Triclinic AuGaCl4 from first principles

AuGaCl4 was derived from HgGaCl4 (P-1) by replacing Hg by Au.

VASP relaxed the cell in rev-vdW-DF2, with PBE PAW potentials (Cl, Ga_d, Au), a 500 eV cutoff, Gaussian smearing of 0.02 eV. That geometry also served for the hybrid HSE06+D3(BJ) (VASP) and r2SCAN+D3(BJ) (GPAW).

Computing times, on virtual CPUs of a shared Intel Xeon server
Method | k-points | One run
rev-vdW-DF2 (VASP) | 5×5×3 | not given
r2SCAN+D3(BJ) (GPAW) | 5×5×3 | 6.5 min on 8 CPUs
SCAN+rVV10 (VASP) | 5×5×3 | not given
HSEsol (VASP) | 3×3×2 | not given
HSE06+D3(BJ) (VASP) | 3×3×2 | not given
One run is the wall time to compute the 12-atom cell from scratch, at fixed geometry with those k-points, plus any analysis of its bands, orbitals and charges, which differs between methods.

An atom moved by 1.0 Å as the cell relaxed, so its bonds may not be those that it was built with. The cell's proportions changed by 96% as it relaxed.

{"space_group": "P-1 (No. 2)", "abc_angstrom": [6.246, 7.141, 7.641], "angles": [89.55, 81.23, 79.77], "sites": [["Cl", "2i", 0.2172, 0.7761, 0.1855], ["Cl", "2i", 0.2595, 0.4055, 0.5924], ["Cl", "2i", 0.6958, 0.0718, 0.2468], ["Cl", "2i", 0.1986, 0.2969, 0.0761], ["Ga", "2i", 0.1441, 0.2408, 0.8123], ["Au", "2i", 0.772, 0.1308, 0.5265]]}

Ga has 4 Cl at 2.15 to 2.30 Å.

Property | rev-vdW-DF2 | HSE06+D3(BJ) | r2SCAN+D3(BJ)
Band gap (eV) | 2.52 | 3.91 | 2.99
Formation energy (eV/atom) | −0.883 | n/a | n/a
Volume per atom (Å³) | 27.62 | n/a | n/a
Harmonic-mean electron mass (m_e) | 0.622 | n/a | 0.677

In rev-vdW-DF2 the gap is indirect; the valence edge is mainly Au d and Cl p. The machine-learned potential SevenNet-0+D3(BJ) has no result, as it relaxes the crystal to another structure.